Relaxed structures: Ru

In pure Ru, every Ru atom was replaced by Ni or Pd. Each began in the structure of Ru, and the atoms and the lattice relaxed within its symmetry.

Ru (P63/mmc), relaxed in rev-vdW-DF2 (Quantum ESPRESSO):
{"group": "P6_3/mmc", "cell": {"a": 2.709, "c": 4.268}, "sites": [["Ru", "2c", "1/3", "2/3", 0.25]]}
